Relaxed structures from a DFT study of Cu on Hf's site in HfO2 (P42/nmc)

They can include metastable forms and reference structures, such as a clean host or a free molecule. Learned potentials proposed many of the starting structures, and made any amorphous part.

A periodic cell (CuHf19O40, charge -4, atomic moments summing to 0.7 μB), relaxed in r2SCAN:
60
Lattice="3.5764 7.1528 -5.2019 3.5764 7.1528 5.2019 7.1528 -3.5764 -5.2019" pbc="T T T"
O 9.875 2.501 -8.057
O 8.242 4.416 -7.567
Hf 6.476 4.56 -6.558
Hf 9.952 4.333 -6.425
O 10.234 6.256 -5.832
O 9.618 2.537 -5.514
O 6.454 2.84 -5.516
O 13.382 9.943 -5.472
O 6.136 6.269 -5.369
O 8.217 7.819 -5.081
O 7.944 0.758 -4.971
O 8.128 4.621 -4.972
O 11.738 8.078 -4.896
O 4.243 4.518 -4.637
Hf 11.547 6.178 -4.112
Hf 4.42 6.505 -3.998
Hf 8.076 9.6 -3.998
Hf 8.034 2.69 -3.931
Hf 11.612 9.84 -3.893
Hf 8.289 -0.882 -3.72
Hf 4.286 2.742 -3.719
Hf 7.784 6.259 -3.718
O 6.283 -0.595 -3.154
O 9.79 5.974 -3.156
O 6.243 2.542 -2.975
O 9.829 2.833 -2.973
O 9.773 10.034 -2.855
O 2.436 2.707 -2.781
O 5.996 5.893 -2.815
O 6.503 10.219 -2.816
O 8.139 8.009 -2.51
O 4.36 8.099 -2.509
O 11.404 8.117 -2.365
O 8.157 0.975 -2.321
O 4.359 1.06 -2.306
O 7.917 4.401 -2.322
O 4.363 4.062 -1.963
O 8.134 12.047 -1.964
Hf 6.246 0.909 -1.49
Hf 9.823 4.47 -1.488
Hf 2.443 4.395 -1.361
Cu 6.226 8.056 -1.314
Hf 2.672 0.903 -1.189
Hf 9.695 8.195 -1.221
Hf 6.165 4.547 -1.123
Hf 6.332 11.562 -1.121
O 9.415 6.274 -0.631
O 6.272 2.588 -0.27
O 2.784 2.69 -0.167
O 6.261 6.326 -0.146
O 6.24 9.782 -0.146
O 0.703 1.135 0.12
O 7.914 4.45 0.305
O 4.212 7.872 0.348
O 8.284 8.235 0.349
O 4.682 4.437 0.565
Hf 8.103 6.353 1.086
Hf 4.633 6.214 1.483
O 6.483 6.248 2.421
O 4.56 7.897 2.895

A periodic cell (CuHf19O40, charge -2, atomic moments summing to 1 μB), relaxed in r2SCAN:
60
Lattice="3.5764 7.1528 -5.2019 3.5764 7.1528 5.2019 7.1528 -3.5764 -5.2019" pbc="T T T"
O 9.824 2.415 -8.207
O 8.122 4.329 -7.51
Hf 6.291 4.507 -6.547
Hf 9.86 4.6 -6.408
O 6.478 2.727 -5.595
O 9.76 2.706 -5.574
O 6.311 6.276 -5.555
O 9.77 6.421 -5.487
O 13.496 9.844 -5.526
O 8.05 0.87 -4.883
O 4.576 4.443 -4.915
O 8.119 4.548 -4.898
O 7.954 8.129 -4.854
O 11.547 8.159 -4.945
Hf 8.024 2.742 -3.966
Hf 4.465 6.266 -3.926
Hf 8.054 6.342 -3.885
Hf 11.624 6.386 -3.944
Hf 11.592 9.912 -3.881
Hf 8.025 9.97 -3.934
Hf 8.049 -0.877 -3.839
Hf 4.359 2.713 -3.83
O 6.252 2.525 -2.978
O 9.828 2.654 -2.961
O 6.24 5.972 -3.005
O 6.242 -0.91 -2.877
O 9.855 6.078 -2.906
O 9.794 9.817 -2.938
O 2.588 2.611 -2.776
O 6.274 9.77 -2.822
O 8.081 0.798 -2.279
O 4.407 0.855 -2.282
O 4.444 4.311 -2.263
O 8.016 4.326 -2.284
O 8.083 7.836 -2.272
O 4.387 7.917 -2.317
O 11.548 7.978 -2.324
O 8.031 11.555 -2.296
Cu 6.246 8.05 -1.632
Hf 6.26 1.028 -1.362
Hf 9.823 4.444 -1.39
Hf 2.613 4.523 -1.332
Hf 6.233 4.655 -1.281
Hf 6.281 11.567 -1.254
Hf 2.684 0.99 -1.185
Hf 9.787 8.043 -1.232
O 6.166 2.77 -0.338
O 9.872 6.191 -0.293
O 6.275 6.471 -0.346
O 2.721 2.785 -0.212
O 6.232 9.932 -0.083
O 1.026 0.922 0.341
O 7.998 4.509 0.269
O 4.51 4.598 0.289
O 4.191 8.143 0.396
O 8.336 8.129 0.383
Hf 8.062 6.338 1.243
Hf 4.493 6.383 1.3
O 6.306 6.06 2.215
O 4.53 7.823 2.971

A periodic cell (CuHf19O40, charge +7, net moment 2 μB), relaxed in HSE06:
60
Lattice="3.5764 7.1528 -5.2019 3.5764 7.1528 5.2019 7.1528 -3.5764 -5.2019" pbc="T T T"
O 9.71 2.672 -7.857
O 9.94 6.135 -7.813
O 8.014 4.465 -7.63
Hf 6.225 4.336 -6.528
Hf 9.788 4.41 -6.526
Hf 9.94 7.884 -6.412
O 5.961 6.267 -5.562
O 6.076 2.65 -5.278
O 13.236 9.967 -5.31
O 10.096 2.827 -5.209
O 10.003 6.081 -5.167
O 8.148 1.045 -5.053
O 7.99 4.441 -5.106
O 8.046 7.91 -5.133
O 11.812 7.883 -5.016
O 6.197 6.207 -4.15
Hf 8.04 -0.726 -3.952
Hf 8.04 9.739 -3.979
Hf 8.304 6.188 -3.905
Hf 4.141 6.309 -3.937
Hf 11.553 9.843 -3.889
Hf 8.073 2.763 -3.837
Hf 4.585 -0.964 -3.661
Hf 4.638 2.891 -3.674
Hf 11.605 6.374 -3.6
O 2.773 2.683 -2.801
O 6.211 9.693 -2.817
O 9.791 9.849 -2.716
O 9.772 2.747 -2.622
O 6.383 2.773 -2.647
O 9.876 6.347 -2.568
O 4.649 0.911 -2.482
O 8.046 0.883 -2.451
O 8.046 8.003 -2.526
O 4.565 4.583 -2.396
O 8.034 4.652 -2.434
O 11.652 8.067 -2.38
O 7.972 11.655 -2.384
O 4.507 7.708 -2.293
Cu 6.269 7.982 -2.234
Hf 2.821 1.003 -1.438
O 6.319 6.436 -1.338
Hf 9.892 8.14 -1.325
Hf 6.19 11.839 -1.286
Hf 6.322 4.293 -1.223
Hf 2.804 4.61 -1.181
Hf 9.807 4.66 -1.164
O 2.762 2.736 -0.205
O 6.328 2.504 -0.084
O 9.628 6.563 0.005
O 6.28 8.696 -0.044
O 4.68 4.519 0.238
O 7.865 4.598 0.223
O 7.662 11.523 0.223
O 0.625 1.049 0.316
O 5.18 8.133 0.418
O 7.417 8.172 0.351
Hf 4.415 6.164 1.567
O 6.289 6.319 2.395
O 4.439 8.095 2.861

A periodic cell (CuHf19O40, charge +6, net moment 1 μB), relaxed in HSE06:
60
Lattice="3.5764 7.1528 -5.2019 3.5764 7.1528 5.2019 7.1528 -3.5764 -5.2019" pbc="T T T"
O 9.715 2.688 -7.893
O 9.915 6.148 -7.864
O 8.018 4.488 -7.633
Hf 6.245 4.336 -6.557
Hf 9.802 4.414 -6.544
O 5.976 6.245 -5.553
O 6.107 2.65 -5.313
O 10.061 2.796 -5.26
O 13.253 9.97 -5.34
O 9.989 6.101 -5.219
O 8.007 4.441 -5.1
O 8.036 7.918 -5.088
O 8.135 1.004 -5.023
O 11.826 7.904 -4.995
O 6.208 6.183 -4.131
Hf 8.047 9.749 -3.979
Hf 8.049 -0.766 -3.916
Hf 8.069 2.744 -3.873
Hf 8.314 6.187 -3.906
Hf 4.154 6.299 -3.945
Hf 11.558 9.836 -3.91
Hf 4.605 2.833 -3.721
Hf 11.656 6.32 -3.661
O 6.242 9.708 -2.792
O 2.768 2.701 -2.748
O 9.772 2.734 -2.673
O 6.367 2.769 -2.7
O 9.801 9.845 -2.743
O 9.914 6.33 -2.626
O 8.059 7.985 -2.495
O 4.644 0.897 -2.418
O 8.048 0.866 -2.421
O 4.548 4.589 -2.392
O 8.032 4.663 -2.422
O 11.659 8.069 -2.365
O 7.996 11.678 -2.38
O 4.508 7.776 -2.331
Cu 6.281 8.006 -2.161
Hf 2.809 0.999 -1.408
Hf 6.307 4.286 -1.25
O 6.325 6.431 -1.318
Hf 9.89 8.119 -1.337
Hf 6.209 11.83 -1.306
Hf 6.355 0.727 -1.221
Hf 2.773 4.574 -1.22
Hf 9.815 4.665 -1.179
O 2.779 2.735 -0.18
O 6.323 2.503 -0.117
O 6.224 8.736 -0.099
O 9.628 6.526 -0.044
O 4.706 4.524 0.248
O 7.848 4.586 0.228
O 7.657 11.514 0.227
O 0.654 1.037 0.309
O 7.433 8.234 0.425
O 5.073 8.125 0.455
Hf 4.42 6.202 1.518
Hf 8.129 6.235 1.489
O 6.284 6.328 2.389
O 4.441 8.079 2.917

A periodic cell (CuHf19O40, charge +5), relaxed in HSE06:
60
Lattice="3.5764 7.1528 -5.2019 3.5764 7.1528 5.2019 7.1528 -3.5764 -5.2019" pbc="T T T"
O 9.75 2.715 -7.979
O 7.96 4.514 -7.613
Hf 9.737 4.432 -6.565
Hf 6.182 4.397 -6.51
O 5.892 6.212 -5.612
O 13.323 9.969 -5.409
O 6.132 2.661 -5.286
O 10.057 2.804 -5.332
O 9.981 6.115 -5.251
O 7.985 4.46 -5.062
O 8.068 7.923 -5.059
O 8.147 0.978 -4.992
O 11.859 7.93 -4.968
Hf 4.287 6.312 -4.006
Hf 8.086 -0.8 -3.872
Hf 8.056 2.74 -3.876
Hf 8.251 6.2 -3.889
Hf 8.041 9.726 -3.948
Hf 11.578 9.823 -3.913
Hf 4.6 2.841 -3.68
Hf 11.627 6.364 -3.651
O 6.262 6.67 -3.463
O 2.754 2.738 -2.759
O 9.791 2.673 -2.757
O 6.259 9.612 -2.779
O 9.805 9.8 -2.752
O 6.308 -1.006 -2.716
O 6.366 2.727 -2.682
O 9.879 6.359 -2.655
O 8.056 0.82 -2.381
O 4.584 0.878 -2.411
O 4.576 4.59 -2.428
O 8.057 4.596 -2.438
O 8.065 7.969 -2.378
O 7.99 11.639 -2.437
O 4.477 7.829 -2.302
O 11.672 8.082 -2.339
Cu 6.269 7.812 -2.034
Hf 2.71 0.898 -1.364
Hf 9.912 8.143 -1.304
Hf 6.226 11.838 -1.32
Hf 6.303 0.754 -1.232
Hf 6.326 4.343 -1.245
Hf 2.793 4.533 -1.248
Hf 9.804 4.676 -1.192
O 6.343 6.367 -0.952
O 2.763 2.696 -0.194
O 6.268 8.712 -0.24
O 6.333 2.523 -0.131
O 9.61 6.511 -0.081
O 4.631 4.46 0.216
O 7.918 4.532 0.236
O 7.7 11.487 0.197
O 0.69 1.053 0.266
O 5.142 8.246 0.431
O 7.441 8.302 0.393
Hf 4.418 6.167 1.407
Hf 8.098 6.234 1.424
O 6.248 6.352 2.244
O 4.406 8.099 2.854

A periodic cell (CuHf19O40, charge +4, net moment 1 μB), relaxed in HSE06:
60
Lattice="3.5764 7.1528 -5.2019 3.5764 7.1528 5.2019 7.1528 -3.5764 -5.2019" pbc="T T T"
O 9.736 2.744 -8.047
O 9.929 6.149 -7.921
O 7.95 4.594 -7.576
Hf 9.749 4.419 -6.596
Hf 6.201 4.449 -6.482
Hf 9.892 7.844 -6.417
O 5.916 6.26 -5.601
O 13.33 9.956 -5.485
O 6.103 2.669 -5.362
O 10.104 2.772 -5.43
O 9.968 6.095 -5.259
O 8.147 1 -5.032
O 7.993 4.455 -5.024
O 8.055 7.928 -5.012
O 11.884 7.877 -5.023
Hf 4.322 6.333 -4.001
Hf 11.612 9.749 -3.999
Hf 8.13 -0.73 -3.871
Hf 8.08 2.727 -3.867
Hf 8.195 6.193 -3.875
Hf 7.978 9.723 -3.873
Hf 4.58 2.883 -3.734
Hf 11.6 6.354 -3.639
O 6.266 6.403 -3.15
O 9.879 2.623 -2.887
O 2.756 2.755 -2.779
O 6.342 2.849 -2.808
O 9.818 9.768 -2.841
O 6.261 10.011 -2.775
O 9.833 6.382 -2.676
O 8.122 11.703 -2.464
O 4.625 0.891 -2.416
O 7.978 0.972 -2.415
O 4.533 4.581 -2.402
O 8.11 4.56 -2.367
O 11.665 8.075 -2.379
O 4.514 7.82 -2.252
O 8 8.01 -2.335
Cu 6.254 7.623 -1.878
Hf 6.274 11.814 -1.456
Hf 2.741 0.877 -1.406
Hf 9.875 8.167 -1.36
Hf 6.334 4.288 -1.263
Hf 2.767 4.475 -1.267
Hf 9.825 4.697 -1.145
O 6.225 6.186 -0.434
O 6.245 8.653 -0.282
O 6.394 2.502 -0.236
O 2.678 2.636 -0.196
O 9.57 6.549 -0.103
O 4.556 4.334 0.196
O 7.722 11.527 0.157
O 7.943 4.5 0.272
O 0.62 1.067 0.387
O 5.106 8.266 0.44
O 7.418 8.329 0.393
Hf 4.526 6.112 1.242
Hf 8.098 6.237 1.417
O 6.262 6.45 2.242
O 4.417 8.203 2.932

A periodic cell (CuHf19O40, charge +3, net moment 2 μB), relaxed in HSE06:
60
Lattice="3.5764 7.1528 -5.2019 3.5764 7.1528 5.2019 7.1528 -3.5764 -5.2019" pbc="T T T"
O 9.746 2.678 -8.039
O 7.965 4.444 -7.617
Hf 9.731 4.446 -6.597
Hf 6.248 4.42 -6.521
O 6.071 6.174 -5.544
O 6.283 2.764 -5.353
O 10.171 2.815 -5.432
O 13.383 9.943 -5.447
O 9.978 6.146 -5.293
O 8.105 4.46 -5.024
O 8.212 0.997 -4.923
O 8.042 7.95 -4.927
O 11.833 7.975 -4.944
Hf 4.331 6.222 -3.99
Hf 8.089 -0.808 -3.928
Hf 8.125 6.189 -3.899
Hf 7.979 9.753 -3.902
Hf 11.555 9.866 -3.921
Hf 4.55 2.701 -3.77
Hf 8.007 2.724 -3.843
Hf 11.532 6.481 -3.589
O 6.247 6.307 -3.021
O 2.706 2.705 -2.864
O 6.255 10.054 -2.856
O 6.296 -0.98 -2.761
O 9.818 2.61 -2.833
O 6.28 2.779 -2.759
O 9.758 9.75 -2.803
O 9.742 6.383 -2.677
O 8.072 4.503 -2.378
O 4.501 4.551 -2.38
O 4.452 7.87 -2.357
O 8.1 11.752 -2.402
O 4.524 0.885 -2.269
O 7.954 0.928 -2.346
O 7.928 8.036 -2.301
O 11.6 8.065 -2.254
Cu 6.18 7.705 -1.912
Hf 6.228 11.77 -1.412
Hf 2.631 0.862 -1.335
Hf 6.28 4.362 -1.267
Hf 2.735 4.529 -1.267
Hf 6.274 0.769 -1.205
Hf 9.834 4.582 -1.238
Hf 9.683 8.125 -1.212
O 5.966 8.958 -0.563
O 6.211 6.28 -0.378
O 2.723 2.672 -0.271
O 6.352 2.574 -0.201
O 9.88 6.325 -0.149
O 0.905 0.936 0.236
O 4.574 4.388 0.242
O 7.957 4.546 0.242
O 7.698 11.448 0.187
O 5.087 8.504 0.251
O 8.219 8.133 0.364
Hf 4.476 6.129 1.337
Hf 8.121 6.359 1.319
O 6.285 6.427 2.218
O 4.384 8.11 2.755

A periodic cell (CuHf19O40, charge +2, net moment 1 μB), relaxed in HSE06:
60
Lattice="3.5764 7.1528 -5.2019 3.5764 7.1528 5.2019 7.1528 -3.5764 -5.2019" pbc="T T T"
O 9.951 5.909 -8.077
O 9.922 2.895 -8.018
O 7.909 4.437 -7.603
Hf 6.174 4.494 -6.503
Hf 9.626 4.49 -6.502
O 6.245 2.713 -5.486
O 6.246 6.278 -5.522
O 13.432 9.791 -5.466
O 9.867 2.721 -5.393
O 9.875 6.261 -5.435
O 8.025 0.987 -5.061
O 4.467 4.464 -5.058
O 8.047 4.497 -5.013
O 11.713 8.011 -5.023
O 8.034 8.069 -4.937
Hf 8.016 -0.77 -4.036
Hf 4.449 2.743 -3.952
Hf 4.44 6.18 -4.022
Hf 7.998 2.722 -3.902
Hf 7.945 6.271 -3.906
Hf 11.63 9.826 -3.95
Hf 7.976 9.867 -3.949
Hf 11.536 6.359 -3.839
O 2.667 2.471 -2.99
O 6.182 10.04 -3.009
O 6.227 2.805 -2.892
O 6.166 6.089 -2.949
O 9.766 6.476 -2.867
O 9.8 9.673 -2.927
O 9.769 2.565 -2.83
O 4.357 4.413 -2.451
O 4.565 0.763 -2.366
O 7.891 0.891 -2.439
O 8.101 4.504 -2.389
O 7.976 8.086 -2.376
O 11.736 8.064 -2.434
O 8.055 11.613 -2.44
Hf 2.683 0.912 -1.415
Hf 6.218 4.507 -1.436
Hf 9.889 8.09 -1.354
Hf 6.165 11.543 -1.431
Hf 2.711 4.571 -1.273
Hf 6.244 0.912 -1.228
Hf 9.787 4.447 -1.214
O 4.714 8.005 -1.032
Cu 6.542 8.01 -0.683
O 2.686 2.727 -0.379
O 6.468 9.787 -0.369
O 6.348 2.704 -0.292
O 6.499 6.243 -0.291
O 9.873 6.294 -0.272
O 4.538 4.507 0.158
O 8.113 8.027 0.227
O 8.151 4.439 0.255
O 0.928 0.907 0.402
O 4.477 8.039 0.369
Hf 8.066 6.179 1.322
Hf 4.385 6.151 1.384
O 6.224 6.317 2.291
O 4.36 8.05 2.861

A periodic cell (CuHf19O40, charge +1, net moment 2 μB), relaxed in HSE06:
60
Lattice="3.5764 7.1528 -5.2019 3.5764 7.1528 5.2019 7.1528 -3.5764 -5.2019" pbc="T T T"
O 9.923 5.93 -8.113
O 9.909 2.892 -8.034
O 7.907 4.432 -7.598
Hf 6.173 4.497 -6.495
Hf 9.635 4.509 -6.505
O 6.309 2.708 -5.518
O 6.253 6.28 -5.51
O 9.904 6.283 -5.481
O 13.493 9.763 -5.492
O 9.851 2.731 -5.415
O 8.041 0.981 -5.049
O 4.539 4.431 -5.015
O 8.07 4.531 -4.985
O 11.687 8.061 -5.02
O 8.035 8.08 -4.931
Hf 8.005 -0.78 -4.046
Hf 4.441 6.162 -4.008
Hf 4.437 2.703 -3.937
Hf 7.991 2.73 -3.931
Hf 7.95 6.306 -3.867
Hf 11.583 6.366 -3.894
Hf 7.951 9.842 -3.897
Hf 11.62 9.845 -3.913
O 6.159 10.019 -2.98
O 2.668 2.507 -2.942
O 9.769 2.602 -2.86
O 6.222 2.78 -2.896
O 6.164 6.096 -2.935
O 9.795 6.463 -2.925
O 9.785 9.688 -2.93
O 7.901 0.897 -2.432
O 4.356 4.426 -2.42
O 8.079 4.512 -2.364
O 11.72 8.073 -2.438
O 8.034 11.619 -2.412
O 4.536 0.774 -2.342
O 7.892 8.062 -2.277
Hf 2.666 0.907 -1.385
Hf 6.2 4.524 -1.416
Hf 9.825 8.07 -1.383
Hf 6.149 11.535 -1.415
Hf 2.681 4.55 -1.263
Hf 6.242 0.954 -1.236
Hf 9.798 4.414 -1.249
O 4.647 7.995 -1.14
Cu 6.614 8.011 -0.851
O 2.654 2.71 -0.352
O 6.347 2.742 -0.289
O 9.943 6.268 -0.348
O 6.385 9.83 -0.301
O 6.461 6.196 -0.25
O 4.476 4.476 0.19
O 8.233 4.434 0.275
O 4.548 8.031 0.303
O 8.195 8.021 0.275
O 0.95 0.889 0.41
Hf 8.039 6.185 1.313
Hf 4.401 6.156 1.355
O 6.221 6.293 2.312
O 4.385 8.035 2.837

A periodic cell (CuHf19O40, net moment 1 μB), relaxed in HSE06:
60
Lattice="3.5764 7.1528 -5.2019 3.5764 7.1528 5.2019 7.1528 -3.5764 -5.2019" pbc="T T T"
O 9.847 2.674 -8.082
O 8.047 4.471 -7.509
Hf 6.272 4.425 -6.536
Hf 9.851 4.499 -6.383
O 9.809 2.614 -5.495
O 13.486 9.855 -5.474
O 6.312 2.73 -5.426
O 6.238 6.117 -5.372
O 9.775 6.357 -5.394
O 4.316 4.35 -5.013
O 11.775 7.994 -4.978
O 7.965 0.87 -4.941
O 8.167 4.467 -4.873
O 7.903 8.04 -4.876
Hf 4.416 6.138 -3.961
Hf 7.943 -0.925 -3.904
Hf 4.607 2.626 -3.86
Hf 8.083 2.629 -3.926
Hf 8.042 6.251 -3.859
Hf 8.104 9.838 -3.927
Hf 11.642 9.757 -3.884
Hf 11.516 6.256 -3.834
O 6.256 10.104 -3.07
O 6.208 -0.859 -2.809
O 6.335 2.709 -2.81
O 9.856 2.688 -2.847
O 9.78 6.337 -2.774
O 6.206 6.416 -2.812
O 9.843 9.8 -2.838
O 8.028 0.934 -2.356
O 4.55 4.509 -2.391
O 8.12 11.669 -2.408
O 4.444 1.029 -2.259
O 8.012 4.582 -2.294
O 8.003 8.082 -2.3
O 11.609 8.05 -2.338
O 4.455 8.166 -2.27
Cu 6.227 7.996 -1.89
Hf 2.713 4.468 -1.394
Hf 6.29 11.654 -1.396
Hf 6.265 0.903 -1.344
Hf 9.814 4.46 -1.317
Hf 2.663 0.801 -1.189
Hf 6.266 4.512 -1.181
Hf 9.801 8.015 -1.204
O 6.272 9.577 -0.969
O 2.657 2.699 -0.44
O 6.259 2.639 -0.207
O 9.901 6.169 -0.217
O 6.267 6.212 -0.087
O 4.47 4.448 0.206
O 8.061 4.413 0.292
O 1.022 0.843 0.353
O 8.311 8.015 0.381
O 4.208 8.063 0.4
Hf 4.549 6.25 1.247
Hf 7.981 6.227 1.3
O 6.275 9.949 1.989
O 6.267 6.349 2.446
O 4.48 8.177 2.949

A periodic cell (CuHf19O40, charge -1, net moment 2 μB), relaxed in HSE06:
60
Lattice="3.5764 7.1528 -5.2019 3.5764 7.1528 5.2019 7.1528 -3.5764 -5.2019" pbc="T T T"
O 9.893 2.747 -8.065
O 8.052 4.419 -7.501
Hf 9.997 4.481 -6.576
Hf 6.311 4.476 -6.437
O 6.252 2.655 -5.483
O 9.821 2.727 -5.475
O 9.902 6.234 -5.504
O 6.23 6.311 -5.498
O 13.437 9.817 -5.465
O 8.086 0.892 -4.913
O 4.489 4.473 -4.935
O 7.981 4.491 -4.9
O 8.077 8.025 -4.927
O 11.591 8.085 -4.906
Hf 8.117 -0.873 -3.867
Hf 4.451 2.714 -3.901
Hf 8.053 2.692 -3.9
Hf 4.491 6.29 -3.94
Hf 7.979 6.259 -3.856
Hf 11.603 6.279 -3.949
Hf 8.036 9.825 -3.933
Hf 11.631 9.839 -3.842
O 6.212 5.922 -2.978
O 6.305 10.163 -2.984
O 6.299 -1.027 -2.908
O 2.644 2.561 -2.923
O 9.842 2.628 -2.89
O 6.259 2.723 -2.891
O 9.803 6.37 -2.903
O 9.791 9.739 -2.876
O 4.536 0.885 -2.342
O 7.998 0.909 -2.304
O 4.373 4.335 -2.309
O 8.1 4.442 -2.3
O 7.822 8.019 -2.301
O 4.706 8.058 -2.302
O 11.633 8.068 -2.312
O 8.153 11.724 -2.316
Hf 2.694 0.903 -1.401
Hf 6.222 4.484 -1.372
Hf 9.693 8.05 -1.371
Hf 6.302 11.612 -1.376
Hf 6.27 0.919 -1.245
Hf 2.64 4.495 -1.235
Hf 9.834 4.453 -1.244
Cu 6.263 8.046 -0.97
O 2.693 2.647 -0.308
O 6.231 2.705 -0.265
O 6.283 6.222 -0.302
O 9.766 6.291 -0.302
O 6.231 9.874 -0.314
O 0.848 0.932 0.279
O 8.081 4.439 0.303
O 4.445 4.482 0.266
O 4.516 8.033 0.259
O 7.996 8.062 0.257
Hf 4.506 6.236 1.315
Hf 8.076 6.248 1.255
O 6.309 6.341 2.3
O 4.419 8.028 2.867

A periodic cell (CuHf19O40, charge -2, net moment 1 μB), relaxed in HSE06:
60
Lattice="3.5764 7.1528 -5.2019 3.5764 7.1528 5.2019 7.1528 -3.5764 -5.2019" pbc="T T T"
O 9.872 2.704 -8.124
O 8.124 4.536 -7.542
Hf 6.329 4.419 -6.532
Hf 9.891 4.472 -6.438
O 9.621 2.638 -5.58
O 6.331 2.66 -5.56
O 9.801 6.325 -5.482
O 13.499 9.752 -5.523
O 6.222 6.161 -5.397
O 7.977 0.818 -4.915
O 4.432 4.352 -4.924
O 8.045 4.499 -4.901
O 7.924 8.018 -4.879
O 11.671 8.009 -4.946
Hf 8.065 2.626 -3.968
Hf 11.612 6.177 -3.964
Hf 8.038 -0.978 -3.887
Hf 4.443 2.562 -3.906
Hf 4.491 6.131 -3.926
Hf 8.057 9.822 -3.926
Hf 11.656 9.761 -3.885
Hf 8.045 6.246 -3.835
O 9.841 2.834 -2.965
O 2.635 2.877 -2.972
O 6.279 10.106 -2.993
O 9.849 10.096 -2.991
O 6.237 -0.715 -2.892
O 6.263 2.713 -2.944
O 9.855 6.271 -2.861
O 6.243 6.336 -2.804
O 8.08 1.035 -2.299
O 4.49 4.535 -2.311
O 8.013 4.563 -2.295
O 4.444 8.247 -2.286
O 8.119 8.174 -2.328
O 11.548 8.185 -2.322
O 8.071 11.778 -2.273
O 4.412 1.108 -2.244
Cu 6.267 8.042 -1.619
Hf 6.273 0.924 -1.391
Hf 9.831 4.341 -1.361
Hf 2.651 4.437 -1.345
Hf 6.238 4.531 -1.256
Hf 6.282 11.433 -1.271
Hf 2.683 0.8 -1.185
Hf 9.805 7.92 -1.21
O 2.635 2.665 -0.336
O 6.182 2.676 -0.309
O 9.897 6.101 -0.27
O 6.244 9.617 -0.336
O 6.285 6.171 -0.078
O 8.114 4.365 0.24
O 0.98 0.814 0.326
O 4.371 4.497 0.272
O 4.186 7.966 0.375
O 8.32 7.955 0.387
Hf 8.045 6.136 1.253
Hf 4.582 6.23 1.369
O 6.349 6.322 2.44
O 4.535 8.083 2.905

A periodic cell (CuHf19O40, charge -3), relaxed in HSE06:
60
Lattice="3.5764 7.1528 -5.2019 3.5764 7.1528 5.2019 7.1528 -3.5764 -5.2019" pbc="T T T"
O 9.801 2.453 -8.149
O 8.139 4.501 -7.517
Hf 6.323 4.485 -6.478
Hf 9.897 4.539 -6.446
O 6.447 2.676 -5.578
O 9.671 2.708 -5.577
O 6.289 6.298 -5.457
O 9.797 6.347 -5.502
O 13.485 9.775 -5.509
O 8.023 8.109 -4.98
O 8.085 0.853 -4.877
O 4.616 4.434 -4.887
O 8.022 4.539 -4.873
O 11.504 8.091 -4.909
Hf 8.055 -0.954 -3.892
Hf 4.355 2.681 -3.863
Hf 8.03 2.698 -3.919
Hf 4.461 6.26 -3.887
Hf 11.584 6.281 -3.924
Hf 8.005 6.363 -3.899
Hf 8.019 9.857 -3.881
Hf 11.604 9.854 -3.9
O 6.208 2.598 -2.957
O 9.855 2.741 -2.954
O 6.274 -0.74 -2.887
O 6.249 6.058 -2.915
O 9.781 6.087 -2.898
O 6.243 10.031 -2.908
O 9.837 10.033 -2.929
O 2.594 2.683 -2.806
O 4.334 8.001 -2.464
O 8.143 8.084 -2.476
O 4.411 0.937 -2.33
O 8.065 1.024 -2.264
O 4.42 4.377 -2.261
O 11.499 7.99 -2.319
O 8.071 11.7 -2.263
O 7.995 4.298 -2.245
Hf 6.247 0.993 -1.359
Hf 9.811 4.407 -1.352
Hf 2.665 0.911 -1.277
Hf 2.582 4.478 -1.283
Hf 6.206 4.58 -1.293
Hf 9.733 8.017 -1.258
Cu 6.185 8.061 -1.266
Hf 6.272 11.543 -1.297
O 2.658 2.671 -0.252
O 6.212 2.768 -0.301
O 9.872 6.211 -0.31
O 6.293 6.209 -0.123
O 6.223 9.92 -0.114
O 0.919 0.868 0.242
O 4.35 4.524 0.308
O 8.181 4.459 0.306
O 4.251 8.05 0.345
O 8.258 8.078 0.336
Hf 4.547 6.289 1.336
Hf 8.052 6.282 1.276
O 6.313 6.244 2.39
O 4.497 7.985 2.887

A periodic cell (CuHf19O40, charge -1), relaxed in HSE06:
60
Lattice="3.5764 7.1528 -5.2019 3.5764 7.1528 5.2019 7.1528 -3.5764 -5.2019" pbc="T T T"
O 9.886 2.732 -8.125
O 8.073 4.477 -7.542
Hf 6.292 4.398 -6.533
Hf 9.845 4.483 -6.396
O 9.637 2.608 -5.578
O 6.319 2.672 -5.5
O 13.545 9.763 -5.535
O 6.226 6.112 -5.364
O 9.76 6.352 -5.439
O 4.39 4.31 -4.992
O 11.72 7.998 -4.975
O 7.929 0.818 -4.932
O 8.095 4.488 -4.894
O 7.87 8.036 -4.825
Hf 8.078 2.603 -3.982
Hf 4.457 6.097 -3.989
Hf 8.003 -0.949 -3.891
Hf 4.535 2.551 -3.901
Hf 11.598 6.193 -3.938
Hf 11.64 9.737 -3.86
Hf 8.052 9.86 -3.943
Hf 8.047 6.248 -3.83
O 2.682 2.898 -3.089
O 6.269 10.135 -3.066
O 6.309 2.72 -2.892
O 9.83 2.81 -2.938
O 9.827 9.944 -2.922
O 6.216 -0.805 -2.843
O 9.845 6.349 -2.844
O 6.2 6.532 -2.788
O 4.559 4.559 -2.378
O 8.06 0.98 -2.339
O 7.99 4.661 -2.286
O 11.593 8.151 -2.331
O 8.088 11.736 -2.348
O 4.429 1.117 -2.211
O 8.026 8.172 -2.22
O 4.478 8.332 -2.175
Cu 6.237 8.094 -1.753
Hf 6.284 0.915 -1.382
Hf 2.712 4.441 -1.411
Hf 9.818 4.356 -1.359
Hf 6.282 11.437 -1.325
Hf 2.685 0.79 -1.155
Hf 6.248 4.509 -1.202
Hf 9.82 7.926 -1.196
O 6.242 9.529 -0.514
O 2.642 2.692 -0.411
O 6.2 2.653 -0.266
O 9.899 6.089 -0.256
O 6.29 6.164 -0.045
O 8.101 4.339 0.244
O 4.41 4.5 0.219
O 1.02 0.823 0.371
O 8.366 7.934 0.428
O 4.143 7.981 0.408
Hf 8.027 6.12 1.264
Hf 4.588 6.247 1.355
O 6.337 6.337 2.47
O 4.526 8.121 2.926
